Computed properties of Na4SiGeO6 (Cm)

This crystal was modelled from Li2SiO3 (Cmc21) by replacing Li by Na, then replacing 50% of the Si by Ge in an ordered pattern.

We optimised the atoms and lattice with plane-wave PBE, keeping the symmetry. We then ran the hybrid PBE0 on the result. For comparison we relaxed it with the machine-learned potential MACE-MPA-0.

Computing times, on virtual CPUs of a shared Intel Xeon (Granite Rapids) server
Method | k-points | One run
PBE | 5×5×6 | 2.8 min on 1 CPU
r2SCAN | 5×5×6 | 7.2 min on 2 CPUs
PBE0 | 3×3×3 | 7.1 min on 1 CPU
MACE-MPA-0 | n/a | under 1 s on 1 CPU
One run is the wall time to compute the 12-atom cell from scratch, at fixed geometry with those k-points, plus any analysis of its bands, orbitals and charges, which differs between methods.

The crystal is monoclinic (Cm). Its primitive cell in POSCAR format:
Na4SiGeO6
1.0
5.3956 -3.1176 -0.0031
5.3956 3.1176 0.0031
0 0.005 4.9448
Na O Ge Si
4 6 1 1
Direct
0.511 0.8277 0.5284
0.4997 0.1747 0.0256
0.8253 0.5003 0.0256
0.1723 0.489 0.5284
0.0866 0.9134 0.6331
0.1562 0.5668 0.0498
0.4332 0.8438 0.0498
0.8961 0.1039 0.1552
0.5835 0.1608 0.5535
0.8392 0.4165 0.5535
0.1589 0.8411 0.9948
0.838 0.162 0.4926

At 0 K, PBE finds no imaginary vibration at the zone centre. Its PBE energy of mixing from Na2SiO3 and Na2GeO3 in the Cmc21 structure is +3 meV/atom.

Property | Method and value
Band gap (eV) | PBE gives 3.28, PBE0 gives 5.70
Formation energy (eV/atom) | PBE gives −2.054, MACE-MPA-0 gives −2.206
Volume per atom (Å³) | PBE gives 13.86, MACE-MPA-0 gives 13.92
Bulk modulus (GPa) | PBE gives 57, MACE-MPA-0 gives 58
Harmonic-mean electron mass (m_e) | PBE gives 0.457
Harmonic-mean hole mass (m_e) | PBE gives 3.97

In PBE the gap is indirect; the valence edge is mainly O p; the conduction edge is mainly Na s and O s.